Relaxed structures: Hf2ZrC3

Films of Hf2ZrC3 with (001) faces were cut to different thicknesses. Each has the bulk's composition, and bare surfaces. Indices refer to the conventional cell of the ordered crystal (Immm). On the cubic axes of the simpler crystal in which Zr and Hf aren't told apart, (001) is of the type {110}. The in-plane lattice was held at the bulk's, and all atoms relaxed.

Hf2ZrC3 (Immm), relaxed in LDA (Quantum ESPRESSO):
{"group": "Immm", "cell": {"a": 3.251, "b": 4.598, "c": 9.755}, "sites": [["C", "2d", 0, 0.5, 0], ["C", "4j", 0, 0.5, 0.3315], ["Hf", "4i", 0, 0, 0.3334], ["Zr", "2a", 0, 0, 0]]}

The (001) surface of Hf2ZrC3 (Immm), 4.9 Å film, relaxed in LDA (Quantum ESPRESSO):
6
Lattice="4.5983 0 0 0 3.2514 0 0 0 16.2932" pbc="T T F"
Hf 0 0 6.636
C 2.299 0 6.562
C 0 1.626 8.147
Zr 2.299 1.626 8.147
Hf 0 0 9.657
C 2.299 0 9.731

The (001) surface of Hf2ZrC3 (Immm), 9.8 Å film, relaxed in LDA (Quantum ESPRESSO):
12
Lattice="4.5983 0 0 0 3.2514 0 0 0 21.1747" pbc="T T F"
C 2.299 0 6.591
Hf 0 0 6.668
C 0 1.626 8.074
Zr 2.299 1.626 8.109
Hf 0 0 9.819
C 2.299 0 9.818
C 0 1.626 11.357
Hf 2.299 1.626 11.356
Zr 0 0 13.065
C 2.299 0 13.101
Hf 2.299 1.626 14.507
C 0 1.626 14.583

The (001) surface of Hf2ZrC3 (Immm), 14.6 Å film, relaxed in LDA (Quantum ESPRESSO):
18
Lattice="4.5983 0 0 0 3.2514 0 0 0 26.0561" pbc="T T F"
C 2.299 0 6.57
Hf 0 0 6.661
C 0 1.626 8.073
Zr 2.299 1.626 8.131
Hf 0 0 9.818
C 2.299 0 9.788
C 0 1.626 11.369
Hf 2.299 1.626 11.406
Zr 0 0 13.028
C 2.299 0 13.028
Hf 2.299 1.626 14.65
C 0 1.626 14.688
Hf 0 0 16.238
C 2.299 0 16.268
Zr 2.299 1.626 17.925
C 0 1.626 17.983
Hf 0 0 19.395
C 2.299 0 19.486

The (001) surface of Hf2ZrC3 (Immm), 19.5 Å film, relaxed in LDA (Quantum ESPRESSO):
24
Lattice="4.5983 0 0 0 3.2514 0 0 0 30.9376" pbc="T T F"
C 2.299 0 6.576
Hf 0 0 6.666
C 0 1.626 8.078
Zr 2.299 1.626 8.129
Hf 0 0 9.821
C 2.299 0 9.794
C 0 1.626 11.368
Hf 2.299 1.626 11.409
Zr 0 0 13.044
C 2.299 0 13.03
C 0 1.626 14.671
Hf 2.299 1.626 14.655
Hf 0 0 16.283
C 2.299 0 16.267
C 0 1.626 17.908
Zr 2.299 1.626 17.894
Hf 0 0 19.529
C 2.299 0 19.57
C 0 1.626 21.143
Hf 2.299 1.626 21.117
Zr 0 0 22.809
C 2.299 0 22.86
Hf 2.299 1.626 24.272
C 0 1.626 24.362
